Relaxed structures: CuCo2As2O8

In CuCo2As2O8, one As atom in 8 was replaced by P, Ge or Sb. All runs used one cell of 52 atoms, in which the atoms and the lattice relaxed.

CuCo2As2O8 (P-1), spin-polarized, relaxed in r2SCAN:
{"group": "P-1", "cell": {"a": 5.045, "b": 5.314, "c": 6.651, "alpha": 70.3, "beta": 86.59, "gamma": 68.41}, "sites": [["As", "2i", 0.3643, 0.3593, 0.7826], ["Co", "2i", 0.2779, 0.234, 0.3218], ["Cu", "1a", 0, 0, 0], ["O", "2i", 0.1341, 0.6918, 0.6555], ["O", "2i", 0.2348, 0.2054, 0.0149], ["O", "2i", 0.3135, 0.6277, 0.1651], ["O", "2i", 0.4078, 0.1521, 0.6268]]}

CuCo2As2O8 (P-1), spin-polarized, relaxed in PBEsol:
{"group": "P-1", "cell": {"a": 5.081, "b": 5.305, "c": 6.643, "alpha": 70.01, "beta": 86.92, "gamma": 68.42}, "sites": [["As", "2i", 0.3548, 0.3627, 0.7813], ["Co", "2i", 0.2899, 0.2323, 0.3185], ["Cu", "1a", 0, 0, 0], ["O", "2i", 0.1084, 0.6889, 0.6452], ["O", "2i", 0.2356, 0.2008, 0.0188], ["O", "2i", 0.3297, 0.6054, 0.1711], ["O", "2i", 0.4133, 0.1485, 0.6239]]}

P substituting for As in CuCo2As2O8 (P-1), 1 in 8, spin-polarized, relaxed in r2SCAN:
52
Lattice="-5.5235 -2.2441 -6.1264 6.4531 2.6996 -6.3595 8.0847 -4.9231 -0.1324" pbc="T T T"
O 1.856 -0.99 -11.462
As 3.532 -0.808 -11.176
Co 6.034 -2.594 -10.602
O 4.112 -2.179 -10.424
O 6.867 -4.381 -10.271
O 3.796 0.567 -10.199
O 6.652 -2.314 -8.687
O 1.616 -2.327 -8.576
O 4.351 -4.544 -8.457
O 6.358 0.416 -8.508
Co 7.506 -4.099 -8.373
O 1.349 0.416 -8.406
Co 2.418 -4.151 -8.253
Co 4.442 0.85 -8.313
As 4.954 -5.877 -7.655
As 6.927 -0.94 -7.72
As 1.909 -0.949 -7.623
O 8.605 -0.758 -7.423
O 3.588 -0.781 -7.344
O -1.454 -0.75 -7.228
O 7.949 -3.268 -6.469
Cu 14.501 -2.215 -6.493
O 11.184 -1.203 -6.458
O 2.907 -3.304 -6.377
Cu 9.554 -2.224 -6.439
O 4.891 1.582 -6.407
O -2.087 -3.263 -6.282
Cu 4.504 -2.247 -6.331
O 6.094 -1.187 -6.254
O 4.112 -6.104 -6.191
Cu -0.507 -2.21 -6.205
O 1.086 -1.174 -6.149
O 10.451 -3.689 -5.39
O 5.431 -3.697 -5.299
O 0.416 -3.671 -5.17
As 7.11 -3.512 -5.007
As 2.097 -3.517 -4.895
As 4.04 1.39 -4.95
Co 6.532 -0.349 -4.355
Co 4.587 -5.263 -4.261
O 7.671 -4.87 -4.217
Co 1.51 -0.359 -4.241
O 2.657 -4.875 -4.103
O 4.606 0.047 -4.137
O 7.365 -2.14 -4.037
O 2.407 -2.139 -3.947
O 2.156 -0.097 -2.355
O 5.259 -4.922 -2.343
O 4.958 -2.43 -2.147
Co 3.058 -1.881 -2.056
P 5.478 -3.672 -1.444
O 7.006 -3.492 -1.151

P substituting for As in CuCo2As2O8 (P-1), 1 in 8, spin-polarized, relaxed in PBEsol:
52
Lattice="-5.5471 -2.2539 -6.1011 6.51 2.6527 -6.3383 8.1554 -4.9276 -0.1707" pbc="T T T"
O 1.938 -1.145 -11.378
As 3.625 -0.881 -11.129
Co 6.165 -2.663 -10.608
O 4.307 -2.208 -10.351
O 6.937 -4.408 -10.25
O 3.825 0.535 -10.142
O 6.747 -2.381 -8.7
O 1.68 -2.392 -8.575
O 4.274 -4.619 -8.511
O 6.286 0.335 -8.545
Co 7.54 -4.122 -8.357
O 1.24 0.333 -8.44
Co 4.436 0.823 -8.266
Co 2.422 -4.162 -8.233
As 4.982 -5.892 -7.662
As 6.956 -0.968 -7.716
As 1.905 -0.973 -7.609
O 3.596 -0.726 -7.363
O 8.645 -0.709 -7.445
O -1.488 -0.68 -7.237
O 8.038 -3.289 -6.503
Cu 14.633 -2.264 -6.509
O 11.293 -1.255 -6.459
O 2.954 -3.324 -6.395
Cu 9.652 -2.261 -6.449
O 4.953 1.545 -6.405
O -2.087 -3.258 -6.287
Cu 4.554 -2.281 -6.326
O 4.165 -6.134 -6.172
Cu -0.492 -2.233 -6.185
O 6.151 -1.239 -6.225
O 1.109 -1.216 -6.109
O 10.589 -3.811 -5.371
O 5.53 -3.812 -5.268
O 0.479 -3.78 -5.135
As 7.222 -3.554 -5.017
As 2.172 -3.547 -4.886
As 4.123 1.341 -4.926
Co 6.635 -0.402 -4.369
Co 4.691 -5.296 -4.295
Co 1.589 -0.389 -4.251
O 7.883 -4.86 -4.184
O 4.778 0.046 -4.069
O 2.829 -4.851 -4.047
O 7.417 -2.144 -4.034
O 2.417 -2.128 -3.928
O 5.327 -4.946 -2.379
O 2.196 -0.13 -2.369
O 4.855 -2.47 -2.226
Co 3.02 -1.873 -2.035
P 5.482 -3.654 -1.491
O 7.01 -3.389 -1.243

Ge substituting for As in CuCo2As2O8 (P-1), 1 in 8, spin-polarized, relaxed in r2SCAN:
52
Lattice="-5.5706 -2.2684 -6.1251 6.5101 2.6353 -6.3241 8.1728 -4.9307 -0.1662" pbc="T T T"
O 1.87 -1.088 -11.445
As 3.544 -0.918 -11.145
Co 6.02 -2.708 -10.561
O 4.12 -2.258 -10.334
O 6.94 -4.469 -10.243
O 3.841 0.462 -10.196
O 6.736 -2.369 -8.69
O 1.68 -2.402 -8.564
O 4.459 -4.601 -8.484
O 6.366 0.351 -8.509
Co 7.619 -4.152 -8.382
O 1.343 0.319 -8.414
Co 2.531 -4.194 -8.256
Co 4.477 0.789 -8.313
As 5.058 -5.935 -7.682
As 6.983 -0.988 -7.723
As 1.937 -1.015 -7.608
O 8.656 -0.77 -7.421
O 3.612 -0.805 -7.311
O -1.438 -0.819 -7.23
O 8.03 -3.313 -6.478
O 2.975 -3.309 -6.355
Cu 9.621 -2.26 -6.382
O 4.91 1.619 -6.403
Cu 2.596 -7.151 -6.294
O -2.106 -3.327 -6.278
Cu 4.566 -2.27 -6.295
O 6.16 -1.229 -6.25
O 11.183 -1.243 -6.269
O 4.229 -6.156 -6.213
Cu -0.503 -2.282 -6.21
O 1.095 -1.237 -6.142
O 10.562 -3.764 -5.392
O 5.517 -3.755 -5.315
O 0.439 -3.747 -5.214
As 7.192 -3.561 -5.012
As 2.113 -3.565 -4.906
As 4.066 1.374 -4.945
Co 4.62 -5.317 -4.289
Co 6.562 -0.41 -4.319
O 7.784 -4.916 -4.237
Co 1.52 -0.406 -4.231
O 4.647 0.008 -4.174
O 2.703 -4.922 -4.132
O 7.441 -2.189 -4.036
O 2.36 -2.193 -3.917
O 5.261 -5.073 -2.462
O 4.901 -2.271 -2.28
O 2.202 -0.137 -2.349
Co 3.125 -1.881 -2.059
Ge 5.554 -3.664 -1.449
O 7.286 -3.458 -1.188

Ge substituting for As in CuCo2As2O8 (P-1), 1 in 8, spin-polarized, relaxed in PBEsol:
52
Lattice="-5.5821 -2.2861 -6.1008 6.5645 2.607 -6.3182 8.2211 -4.9301 -0.2085" pbc="T T T"
O 1.947 -1.214 -11.402
As 3.633 -0.971 -11.138
Co 6.135 -2.758 -10.591
O 4.314 -2.256 -10.28
O 6.987 -4.474 -10.229
O 3.869 0.437 -10.162
O 6.828 -2.422 -8.712
O 1.726 -2.44 -8.58
O 4.384 -4.636 -8.532
O 6.331 0.283 -8.54
Co 7.623 -4.171 -8.368
O 1.239 0.268 -8.438
Co 4.491 0.75 -8.293
Co 2.512 -4.201 -8.229
As 5.071 -5.94 -7.718
As 7.026 -1.016 -7.718
As 1.929 -1.023 -7.604
O 8.705 -0.741 -7.429
O 3.613 -0.743 -7.34
O -1.463 -0.749 -7.238
O 8.094 -3.331 -6.515
O 3.001 -3.313 -6.387
Cu 9.691 -2.287 -6.413
O 4.966 1.602 -6.422
Cu 2.635 -7.166 -6.324
O -2.096 -3.334 -6.301
Cu 4.605 -2.294 -6.307
O 11.291 -1.315 -6.257
O 4.276 -6.196 -6.219
Cu -0.488 -2.304 -6.203
O 6.211 -1.277 -6.226
O 1.114 -1.269 -6.111
O 10.669 -3.863 -5.401
O 5.592 -3.853 -5.288
O 0.49 -3.872 -5.207
As 7.278 -3.583 -5.022
As 2.17 -3.598 -4.909
As 4.132 1.357 -4.941
Co 6.648 -0.437 -4.358
Co 4.726 -5.344 -4.326
Co 1.58 -0.435 -4.258
O 7.965 -4.884 -4.197
O 2.862 -4.908 -4.105
O 4.814 0.048 -4.117
O 7.474 -2.174 -4.032
O 2.338 -2.194 -3.906
O 5.328 -5.097 -2.504
O 2.243 -0.145 -2.391
O 4.839 -2.324 -2.341
Co 3.105 -1.874 -2.057
Ge 5.565 -3.667 -1.472
O 7.313 -3.403 -1.256

Sb substituting for As in CuCo2As2O8 (P-1), 1 in 8, spin-polarized, relaxed in r2SCAN:
52
Lattice="-5.6051 -2.2763 -6.1554 6.5682 2.6289 -6.3649 8.2441 -4.9539 -0.1826" pbc="T T T"
O 1.916 -1.132 -11.532
As 3.596 -0.96 -11.221
Co 6.063 -2.717 -10.546
O 4.146 -2.295 -10.377
O 7.001 -4.491 -10.295
O 3.871 0.412 -10.263
O 6.809 -2.396 -8.716
O 1.722 -2.394 -8.632
O 4.599 -4.581 -8.517
O 6.451 0.336 -8.509
Co 7.689 -4.193 -8.421
Co 2.694 -4.128 -8.368
O 1.353 0.322 -8.433
Co 4.52 0.719 -8.375
As 5.146 -5.965 -7.756
As 7.05 -1.02 -7.74
As 1.955 -1.021 -7.646
O 8.725 -0.842 -7.44
O -1.421 -0.858 -7.276
O 3.63 -0.811 -7.33
O 8.077 -3.362 -6.502
O 4.902 1.757 -6.462
O 3.02 -3.313 -6.408
Cu 9.649 -2.308 -6.381
O 4.327 -6.214 -6.284
O -2.111 -3.377 -6.311
Cu -0.495 -2.34 -6.278
Cu 4.606 -2.274 -6.316
O 6.209 -1.251 -6.276
Cu -5.537 -2.272 -6.168
O 1.098 -1.274 -6.192
O 11.191 -1.247 -6.226
O 10.658 -3.783 -5.441
O 0.475 -3.843 -5.332
O 5.564 -3.766 -5.336
As 2.14 -3.599 -4.972
As 7.24 -3.593 -5.033
As 4.091 1.407 -4.979
Co 4.661 -5.384 -4.39
Co 6.618 -0.422 -4.35
O 7.843 -4.943 -4.261
Co 1.517 -0.421 -4.283
O 4.704 0.028 -4.275
O 2.747 -4.95 -4.202
O 7.504 -2.215 -4.057
O 2.318 -2.234 -3.964
O 5.301 -5.14 -2.544
O 2.211 -0.094 -2.401
O 4.942 -2.165 -2.318
Co 3.029 -1.893 -2.088
Sb 5.644 -3.652 -1.435
O 7.518 -3.458 -1.221
